Relaxed structures: Ca6NbO8

One point defect at a time was put into Ca6NbO8: O vacancy (5-fold site); Ca vacancy; O interstitial. The perfect cell has 30 atoms. Its lattice was held, and the atoms relaxed.

Ca6NbO8 (Fm-3m), relaxed in r2SCAN (VASP):
{"group": "Fm-3m", "cell": {"a": 9.506}, "sites": [["Ca", "24d", 0, 0.25, 0.25], ["Nb", "4a", 0, 0, 0], ["O", "8c", 0.25, 0.25, 0.25], ["O", "24e", 0, 0, 0.2178]]}

Ca6NbO8 (Fm-3m), relaxed in PBEsol (Quantum ESPRESSO):
{"group": "Fm-3m", "cell": {"a": 9.424}, "sites": [["Ca", "24d", 0, 0.25, 0.25], ["Nb", "4a", 0, 0, 0], ["O", "8c", 0.25, 0.25, 0.25], ["O", "24e", 0, 0, 0.2186]]}

A neutral O vacancy (5-fold site) in Ca6NbO8 (Fm-3m), 30-atom cell, relaxed in r2SCAN (VASP):
{"group": "P4mm", "cell": {"a": 6.722, "c": 9.506}, "sites": [["Ca", "2c", 0, 0.5, 0.0008], ["Ca", "2c", 0, 0.5, 0.5003], ["Ca", "4d", 0.247, 0.247, 0.7511], ["Ca", "4d", 0.2524, 0.2524, 0.249], ["Nb", "1a", 0, 0, 0.003], ["Nb", "1b", 0.5, 0.5, 0.5025], ["O", "1a", 0, 0, 0.7705], ["O", "1b", 0.5, 0.5, 0.2837], ["O", "1b", 0.5, 0.5, 0.7155], ["O", "2c", 0, 0.5, 0.2517], ["O", "2c", 0, 0.5, 0.7494], ["O", "4d", 0.2186, 0.2186, 0.0003], ["O", "4d", 0.2855, 0.2855, 0.5]]}

A neutral O vacancy (5-fold site) in Ca6NbO8 (Fm-3m), 30-atom cell, relaxed in PBEsol (Quantum ESPRESSO):
{"group": "P4mm", "cell": {"a": 6.664, "c": 9.424}, "sites": [["Ca", "2c", 0, 0.5, 0.0009], ["Ca", "2c", 0, 0.5, 0.5004], ["Ca", "4d", 0.2478, 0.2478, 0.7506], ["Ca", "4d", 0.2527, 0.2527, 0.2498], ["Nb", "1a", 0, 0, 0.9998], ["Nb", "1b", 0.5, 0.5, 0.5023], ["O", "1a", 0, 0, 0.7715], ["O", "1b", 0.5, 0.5, 0.2817], ["O", "1b", 0.5, 0.5, 0.7179], ["O", "2c", 0, 0.5, 0.2515], ["O", "2c", 0, 0.5, 0.7496], ["O", "4d", 0.2184, 0.2184, 0.0005], ["O", "4d", 0.284, 0.284, 0.5]]}

A neutral Ca vacancy in Ca6NbO8 (Fm-3m), 30-atom cell, relaxed in r2SCAN (VASP):
{"group": "Pmmm", "cell": {"a": 6.722, "b": 6.722, "c": 9.506}, "sites": [["Ca", "8A", 0.2447, 0.2578, 0.2395], ["Ca", "1b", 0.5, 0, 0], ["Ca", "1d", 0.5, 0, 0.5], ["Ca", "1g", 0, 0.5, 0.5], ["Nb", "1a", 0, 0, 0], ["Nb", "1h", 0.5, 0.5, 0.5], ["O", "2q", 0, 0, 0.2142], ["O", "2r", 0, 0.5, 0.2658], ["O", "2s", 0.5, 0, 0.2504], ["O", "2t", 0.5, 0.5, 0.286], ["O", "4y", 0.2187, 0.2009, 0], ["O", "4z", 0.2902, 0.2882, 0.5]]}

A neutral Ca vacancy in Ca6NbO8 (Fm-3m), 30-atom cell, relaxed in PBEsol (Quantum ESPRESSO):
{"group": "Pmmm", "cell": {"a": 6.664, "b": 6.664, "c": 9.424}, "sites": [["Ca", "8A", 0.2448, 0.2578, 0.2394], ["Ca", "1b", 0.5, 0, 0], ["Ca", "1d", 0.5, 0, 0.5], ["Ca", "1g", 0, 0.5, 0.5], ["Nb", "1a", 0, 0, 0], ["Nb", "1h", 0.5, 0.5, 0.5], ["O", "2q", 0, 0, 0.2153], ["O", "2r", 0, 0.5, 0.2657], ["O", "2s", 0.5, 0, 0.2505], ["O", "2t", 0.5, 0.5, 0.2847], ["O", "4y", 0.2201, 0.2024, 0], ["O", "4z", 0.289, 0.2869, 0.5]]}

A neutral O interstitial in Ca6NbO8 (Fm-3m), 30-atom cell, relaxed in r2SCAN (VASP):
31
Lattice="0 4.7531 -4.7531 0 4.7531 4.7531 9.5063 0 0" pbc="T T T"
O 9.497 4.735 -2.75
Ca 4.725 6.923 -2.573
Ca 2.524 4.749 -2.536
O 7.148 2.382 -2.358
Ca 0.008 7.119 -2.373
O 7.15 7.103 -2.391
Ca 4.775 2.384 -2.349
Ca 7.15 4.749 -2.344
O 2.299 7.164 -2.328
O 4.924 4.689 -1.879
O 1.804 9.318 -0.165
O 4.931 2.865 -0.053
O 9.5 1.99 -0.005
Ca 2.518 2.216 0.009
Ca 7.153 2.398 0.008
O 2.77 4.742 0.006
Nb 4.765 4.774 0.033
O 4.768 6.789 0.007
Ca 2.418 7.113 -0.028
Ca 7.073 7.144 -0.006
O 9.411 7.431 0.009
O 7.424 9.494 0
Nb 9.449 9.48 -0.012
O 6.875 4.812 0.069
O 3.904 0.718 0.717
O 4.771 4.746 2.049
O 2.399 7.087 2.347
Ca 2.425 4.711 2.386
Ca 7.076 4.735 2.402
Ca 0.025 7.106 2.365
O 9.415 4.749 2.693

A neutral O interstitial in Ca6NbO8 (Fm-3m), 30-atom cell, relaxed in PBEsol (Quantum ESPRESSO):
31
Lattice="0 4.7122 -4.7122 0 4.7122 4.7122 9.4244 0 0" pbc="T T T"
O 3.847 5.436 -3.97
O 9.42 4.695 -2.714
Ca 2.487 4.709 -2.498
Ca 4.683 6.866 -2.544
O 7.091 7.041 -2.37
Ca 0.008 7.061 -2.352
Ca 4.735 2.367 -2.336
O 7.089 2.361 -2.338
Ca 7.097 4.708 -2.319
O 2.272 7.108 -2.304
O 4.897 4.641 -1.881
O 1.809 9.236 -0.179
O 4.894 2.817 -0.059
O 9.419 1.985 -0.005
Ca 2.49 2.196 0.009
Ca 7.095 2.379 0.009
O 2.735 4.701 0
Nb 4.726 4.73 0.031
O 4.729 6.74 0.003
Ca 2.397 7.054 -0.029
Ca 7.015 7.081 -0.005
O 9.333 7.357 0.011
O 7.35 9.411 0
Nb 9.371 9.399 -0.013
O 6.825 4.77 0.073
O 4.728 4.703 2.041
Ca 0.025 7.042 2.343
O 2.378 7.024 2.325
Ca 2.395 4.671 2.35
Ca 7.014 4.694 2.383
O 9.331 4.711 2.657
